Relaxed structures: KHClI

In KHClI, one K atom in 8 was replaced by Na, Rb or Ba. All runs used one cell of 32 atoms, in which the atoms and the lattice relaxed.

KHClI (Pm), relaxed in r2SCAN+D3(BJ)-ATM:
{"group": "Pm", "cell": {"a": 4.813, "b": 4.608, "c": 6.519, "beta": 99.89}, "sites": [["Cl", "1b", 0.9664, 0.5, 0.3518], ["H", "1b", 0.166, 0.5, 0.5248], ["I", "1b", 0.4652, 0.5, 0.8372], ["K", "1a", 0.0075, 0, 0.0062]]}

Na substituting for K in KHClI (Pm), 1 in 8, relaxed in r2SCAN:
32
Lattice="8.244 0 6.6614 -1.3535 9.2032 6.5286 -1.3535 -9.2032 6.5286" pbc="T T T"
Na -0.008 0 0.122
Cl -0.723 -2.274 4.217
Cl -0.723 2.274 4.217
K 3.43 0 6.486
K 3.438 -4.609 6.626
K 3.438 4.609 6.626
I 0.942 -6.988 7.589
I 1.026 -2.317 7.625
I 5.939 -2.196 7.596
I 5.939 2.196 7.596
I 1.026 2.317 7.625
I 0.942 6.988 7.589
H 1.915 -6.895 9.678
H 2.015 -2.329 9.706
H 6.857 -2.248 9.705
H 6.857 2.248 9.705
H 2.015 2.329 9.706
H 1.915 6.895 9.678
Cl 2.637 -6.853 10.816
Cl 2.731 -2.337 10.848
Cl 2.731 2.337 10.848
Cl 2.637 6.853 10.816
Cl -2.162 -2.034 10.859
Cl -2.162 2.034 10.859
K 6.887 -4.629 13.045
K 6.887 4.629 13.045
K 2.081 0 13.054
K 6.878 0 13.152
I 4.49 -2.313 14.226
I 4.49 2.313 14.226
H 5.405 -2.088 16.364
H 5.405 2.088 16.364

Na substituting for K in KHClI (Pm), 1 in 8, relaxed in PBEsol:
32
Lattice="8.0975 0 6.464 -1.4321 9.0937 6.4623 -1.4321 -9.0937 6.4623" pbc="T T T"
Cl -0.781 -2.256 4.211
Cl -0.781 2.256 4.211
K 3.315 0 6.337
K 3.326 -4.553 6.47
Na 8.088 0 6.491
K 3.326 4.553 6.47
I 5.83 -2.167 7.425
I 5.83 2.167 7.425
I 0.864 -6.899 7.495
I 0.949 -2.286 7.523
I 0.949 2.286 7.523
I 0.864 6.899 7.495
H 1.756 -6.818 9.5
H 1.846 -2.296 9.53
H 6.658 -2.222 9.454
H 6.658 2.222 9.454
H 1.846 2.296 9.53
H 1.756 6.818 9.5
Cl 2.476 -6.774 10.684
Cl 2.554 -2.302 10.72
Cl 2.554 2.302 10.72
Cl 2.476 6.774 10.684
Cl -2.312 -2.024 10.792
Cl -2.312 2.024 10.792
K 6.66 -4.572 12.773
K 1.882 0 12.85
K 6.66 4.572 12.773
K 6.652 0 12.852
I 4.302 -2.281 13.999
I 4.302 2.281 13.999
H 5.122 -2.082 16.047
H 5.122 2.082 16.047

Na substituting for K in KHClI (Pm), 1 in 8, relaxed in r2SCAN+D3(BJ)-ATM:
32
Lattice="8.1974 0 6.6384 -1.2645 9.104 6.4054 -1.2645 -9.104 6.4054" pbc="T T T"
Cl -0.621 -2.24 4.129
Cl -0.621 2.24 4.129
K 3.41 0 6.394
K 3.434 -4.558 6.55
K 3.434 4.558 6.55
Na 8.164 0 6.717
I 0.974 -6.913 7.496
I 0.974 6.913 7.496
I 1.034 -2.296 7.562
I 5.887 -2.169 7.56
I 5.887 2.169 7.56
I 1.034 2.296 7.562
H 2 -6.813 9.53
H 2 6.813 9.53
H 2.127 -2.318 9.564
H 6.879 -2.215 9.608
H 6.879 2.215 9.608
H 2.127 2.318 9.564
Cl 2.747 -6.769 10.655
Cl 2.885 -2.33 10.682
Cl -1.967 -1.98 10.652
Cl -1.967 1.98 10.652
Cl 2.885 2.33 10.682
Cl 2.747 6.769 10.655
K 2.18 0 12.822
K 6.906 -4.585 12.863
K 6.906 4.585 12.863
K 6.896 0 12.996
I 4.536 -2.291 14.082
I 4.536 2.291 14.082
H 5.52 -2.039 16.149
H 5.52 2.039 16.149

Na substituting for K in KHClI (Pm), 1 in 8, relaxed in HSE06:
32
Lattice="8.2221 0 6.7241 -1.4798 9.2846 6.7509 -1.4798 -9.2846 6.7509" pbc="T T T"
Na 0.019 0 0.348
Cl -0.854 -2.297 4.365
Cl -0.854 2.297 4.365
K 3.39 0 6.658
K 3.378 -4.651 6.789
K -1.478 0 6.766
K 3.378 4.651 6.789
I 5.933 -2.213 7.687
I 5.933 2.213 7.687
I 0.858 -7.058 7.764
I 0.974 -2.336 7.765
I 0.974 2.336 7.765
I 0.858 7.058 7.764
H 6.742 -2.277 9.913
H 6.742 2.277 9.913
H 1.759 -6.966 9.962
H 1.842 -2.344 9.975
H 1.842 2.344 9.975
H 1.759 6.966 9.962
Cl 2.45 -6.927 11.099
Cl 2.506 -2.35 11.129
Cl 2.506 2.35 11.129
Cl 2.45 6.927 11.099
Cl -2.403 -2.136 11.192
Cl -2.403 2.136 11.192
K 6.751 -4.669 13.368
K 6.751 4.669 13.368
K 1.881 0 13.45
I 4.337 -2.339 14.496
I 4.337 2.339 14.496
H 5.182 -2.186 16.758
H 5.182 2.186 16.758

Rb substituting for K in KHClI (Pm), 1 in 8, relaxed in r2SCAN:
32
Lattice="8.4134 0 6.6521 -1.3886 9.3676 6.5239 -1.3886 -9.3676 6.5239" pbc="T T T"
Cl -0.804 -2.351 4.264
Cl -0.804 2.351 4.264
K -1.395 -4.664 6.563
K 3.513 0 6.608
K -1.395 4.664 6.563
I 1.089 -6.99 7.592
I 1.061 -2.332 7.572
I 1.061 2.332 7.572
I 1.089 6.99 7.592
I 5.913 -2.39 7.682
I 5.913 2.39 7.682
H 2.048 -7.034 9.692
H 2.003 -2.325 9.679
H 2.003 2.325 9.679
H 2.048 7.034 9.692
H 6.895 -2.363 9.776
H 6.895 2.363 9.776
Cl -2.137 -2.526 10.716
Cl -2.137 2.526 10.716
Cl 2.739 -7.051 10.848
Cl 2.694 -2.32 10.836
Cl 2.694 2.32 10.836
Cl 2.739 7.051 10.848
K 2.117 -4.686 13.057
K 2.115 0 13.115
K 7.021 0 13.149
K 2.117 4.686 13.057
I 4.561 -2.334 14.159
I 4.561 2.334 14.159
H 5.555 -2.478 16.229
H 5.555 2.478 16.229
Rb 5.619 0 19.562

Rb substituting for K in KHClI (Pm), 1 in 8, relaxed in PBEsol:
32
Lattice="8.2526 0 6.455 -1.473 9.2512 6.4709 -1.473 -9.2512 6.4709" pbc="T T T"
Cl -0.871 -2.317 4.273
Cl -0.871 2.317 4.273
K 3.39 0 6.452
I 1.008 -6.904 7.499
I 5.791 -2.361 7.52
I 0.977 -2.305 7.482
I 0.977 2.305 7.482
I 5.791 2.361 7.52
I 1.008 6.904 7.499
H 1.868 -6.942 9.523
H 1.825 -2.299 9.51
H 6.677 -2.333 9.536
H 1.825 2.299 9.51
H 6.677 2.333 9.536
H 1.868 6.942 9.523
Cl 2.547 -6.961 10.73
Cl -2.29 -2.458 10.676
Cl 2.505 -2.296 10.717
Cl 2.505 2.296 10.717
Cl -2.29 2.458 10.676
Cl 2.547 6.961 10.73
K 1.909 -4.627 12.855
K 6.773 -4.61 12.925
K 1.912 0 12.903
K 6.775 0 12.881
K 1.909 4.627 12.855
K 6.773 4.61 12.925
I 4.356 -2.308 13.94
I 4.356 2.308 13.94
H 5.251 -2.416 15.942
H 5.251 2.416 15.942
Rb 5.288 0 19.276

Rb substituting for K in KHClI (Pm), 1 in 8, relaxed in r2SCAN+D3(BJ)-ATM:
32
Lattice="8.3789 0 6.63 -1.2947 9.2688 6.3906 -1.2947 -9.2688 6.3906" pbc="T T T"
Cl -0.692 -2.335 4.168
Cl -0.692 2.335 4.168
K 3.525 0 6.513
I 1.104 -6.921 7.505
I 1.092 -2.301 7.481
I 1.092 2.301 7.481
I 1.104 6.921 7.505
I 5.882 -2.361 7.645
I 5.882 2.361 7.645
H 2.15 -6.965 9.535
H 2.108 -2.292 9.525
H 2.108 2.292 9.525
H 2.15 6.965 9.535
H 6.939 -2.343 9.675
H 6.939 2.343 9.675
Cl -1.922 -2.555 10.479
Cl -1.922 2.555 10.479
Cl 2.882 -6.98 10.67
Cl 2.834 -2.287 10.664
Cl 2.834 2.287 10.664
Cl 2.882 6.98 10.67
K 2.215 -4.636 12.828
K 2.215 4.636 12.828
K 2.205 0 12.898
K 7.053 0 12.967
K 7.05 -4.607 13.07
K 7.05 4.607 13.07
I 4.61 -2.304 14
I 4.61 2.304 14
H 5.692 -2.49 15.995
H 5.692 2.49 15.995
Rb 5.749 0 19.201

Rb substituting for K in KHClI (Pm), 1 in 8, relaxed in HSE06:
32
Lattice="8.412 0 6.6933 -1.5062 9.4437 6.7133 -1.5062 -9.4437 6.7133" pbc="T T T"
Cl -0.921 -2.364 4.38
Cl -0.921 2.364 4.38
K -1.496 0 6.729
K -1.497 -4.706 6.782
K 3.461 0 6.769
K -1.497 4.706 6.782
I 1.035 -7.046 7.716
I 0.997 -2.352 7.703
I 5.914 -2.406 7.731
I 0.997 2.352 7.703
I 5.914 2.406 7.731
I 1.035 7.046 7.716
H 1.903 -7.084 9.923
H 6.812 -2.376 9.929
H 1.861 -2.348 9.912
H 1.861 2.348 9.912
H 6.812 2.376 9.929
H 1.903 7.084 9.923
Cl -2.379 -2.516 11.029
Cl -2.379 2.516 11.029
Cl 2.557 -7.1 11.083
Cl 2.52 -2.345 11.069
Cl 2.52 2.345 11.069
Cl 2.557 7.1 11.083
K 1.954 -4.725 13.409
K 1.954 4.725 13.409
K 1.957 0 13.461
I 4.448 -2.355 14.399
I 4.448 2.355 14.399
H 5.351 -2.478 16.577
H 5.351 2.478 16.577
Rb 5.399 0 20.035

Ba substituting for K in KHClI (Pm), 1 in 8, spin-polarized, relaxed in r2SCAN:
32
Lattice="8.3324 0 6.7277 -1.3163 9.4198 6.5259 -1.3163 -9.4198 6.5259" pbc="T T T"
Cl -0.601 -2.311 4.293
Cl -0.601 2.311 4.293
K 3.626 0 6.34
K -1.292 -4.619 6.5
K -1.292 4.619 6.5
K -1.261 0 6.59
I 0.974 -7.083 7.492
I 0.974 7.083 7.492
I 1.183 -2.328 7.645
I 1.183 2.328 7.645
I 5.956 -2.403 7.789
I 5.956 2.403 7.789
H 1.896 -6.903 9.676
H 1.896 6.903 9.676
H 2.111 -2.284 9.77
H 2.111 2.284 9.77
H 7.01 -2.353 9.887
H 7.01 2.353 9.887
Cl 2.662 -6.87 10.769
Cl -2.108 -2.462 10.762
Cl -2.108 2.462 10.762
Cl 2.662 6.87 10.769
Cl 2.783 -2.282 10.936
Cl 2.783 2.282 10.936
K 2.187 -4.673 13.138
K 2.187 4.673 13.138
K 2.207 0 13.287
I 4.61 -2.357 14.258
I 4.61 2.357 14.258
H 5.518 -2.406 16.331
H 5.518 2.406 16.331
Ba 5.508 0 19.574

Ba substituting for K in KHClI (Pm), 1 in 8, spin-polarized, relaxed in PBEsol:
32
Lattice="8.1477 0 6.544 -1.4014 9.2606 6.4892 -1.4014 -9.2606 6.4892" pbc="T T T"
Cl -0.673 -2.3 4.299
Cl -0.673 2.3 4.299
K 3.411 0 6.332
K -1.355 0 6.465
I 0.903 -6.953 7.493
I 0.903 6.953 7.493
I 1.055 -2.309 7.575
I 5.816 -2.303 7.624
I 1.055 2.309 7.575
I 5.816 2.303 7.624
H 1.871 -6.929 9.539
H 1.871 6.929 9.539
H 1.916 -2.29 9.599
H 1.916 2.29 9.599
H 6.767 -2.312 9.656
H 6.767 2.312 9.656
Cl 2.632 -6.928 10.685
Cl 2.632 6.928 10.685
Cl 2.588 -2.283 10.814
Cl 2.588 2.283 10.814
K 1.969 -4.639 12.891
K 1.969 4.639 12.891
K 6.743 -4.581 12.975
K 1.964 0 12.997
K 6.743 4.581 12.975
I 4.362 -2.305 14.073
I 4.362 2.305 14.073
H 5.096 -2.291 16.067
H 5.096 2.291 16.067
Cl 5.698 -2.304 17.353
Cl 5.698 2.304 17.353
Ba 5.296 0 19.431

Ba substituting for K in KHClI (Pm), 1 in 8, spin-polarized, relaxed in r2SCAN+D3(BJ)-ATM:
32
Lattice="8.3028 0 6.7114 -1.2264 9.3271 6.4045 -1.2264 -9.3271 6.4045" pbc="T T T"
Cl -0.506 -2.285 4.204
Cl -0.506 2.285 4.204
K 3.645 0 6.246
K -1.185 0 6.453
I 1.007 -7.008 7.416
I 1.007 7.008 7.416
I 1.216 -2.303 7.563
I 1.216 2.303 7.563
I 5.918 -2.383 7.772
I 5.918 2.383 7.772
H 1.998 -6.808 9.543
H 1.998 6.808 9.543
H 2.209 -2.256 9.631
H 2.209 2.256 9.631
H 7.04 -2.332 9.802
H 7.04 2.332 9.802
Cl -1.923 -2.448 10.545
Cl -1.923 2.448 10.545
Cl 2.804 -6.778 10.61
Cl 2.804 6.778 10.61
Cl 2.913 -2.254 10.781
Cl 2.913 2.254 10.781
K 2.292 -4.624 12.939
K 2.292 4.624 12.939
K 7.079 -4.573 13.076
K 2.3 0 13.077
K 7.079 4.573 13.076
I 4.673 -2.325 14.099
I 4.673 2.325 14.099
H 5.646 -2.389 16.108
H 5.646 2.389 16.108
Ba 5.648 0 19.31

Ba substituting for K in KHClI (Pm), 1 in 8, spin-polarized, relaxed in HSE06:
32
Lattice="8.3111 0 6.779 -1.4315 9.5006 6.7225 -1.4315 -9.5006 6.7225" pbc="T T T"
Cl -0.722 -2.336 4.426
Cl -0.722 2.336 4.426
K 3.592 0 6.441
K -1.389 -4.642 6.737
K -1.389 4.642 6.737
K -1.356 0 6.839
I 0.874 -7.166 7.623
I 0.874 7.166 7.623
I 5.973 -2.428 7.848
I 1.133 -2.347 7.774
I 1.133 2.347 7.774
I 5.973 2.428 7.848
H 1.73 -6.914 9.912
H 1.73 6.914 9.912
H 1.973 -2.302 10.017
H 1.973 2.302 10.017
H 6.913 -2.377 10.062
H 6.913 2.377 10.062
Cl 2.477 -6.867 10.999
Cl 2.477 6.867 10.999
Cl -2.324 -2.464 11.089
Cl -2.324 2.464 11.089
Cl 2.601 -2.299 11.188
Cl 2.601 2.299 11.188
K 2.01 -4.704 13.506
K 2.01 4.704 13.506
K 2.03 0 13.699
I 4.476 -2.373 14.527
I 4.476 2.373 14.527
H 5.298 -2.398 16.724
H 5.298 2.398 16.724
Ba 5.237 0 20.002
